Relaxed structures: SiC

Films of SiC with (110) faces were cut to different thicknesses. Hydrogen caps every broken bond. The in-plane lattice was held at the bulk's, and all atoms relaxed.

The (110) surface of SiC (F-43m), 20.1 Å film, hydrogen-capped, relaxed in PBE (GPAW):
30
Lattice="4.3864 0 0 0 3.1017 0 0 0 33.9742" pbc="T T F"
H 4.114 0 6.437
H 1.59 1.551 6.8
Si 3.276 0 7.69
C 2.216 1.551 7.709
C 4.385 0 9.225
Si 1.09 1.551 9.23
Si 3.286 0 10.778
C 2.19 1.551 10.779
C 4.384 0 12.33
Si 1.095 1.551 12.331
Si 3.288 0 13.883
C 2.191 1.551 13.883
C 4.384 0 15.435
Si 1.095 1.551 15.435
Si 3.288 0 16.987
C 2.191 1.551 16.987
C 4.384 0 18.539
Si 1.095 1.551 18.539
Si 3.288 0 20.092
C 2.191 1.551 20.091
C 4.384 0 21.644
Si 1.095 1.551 21.643
Si 3.286 0 23.196
C 2.19 1.551 23.195
C 4.385 0 24.749
Si 1.09 1.551 24.744
Si 3.276 0 26.284
C 2.216 1.551 26.265
H 1.59 1.551 27.175
H 4.114 0 27.537
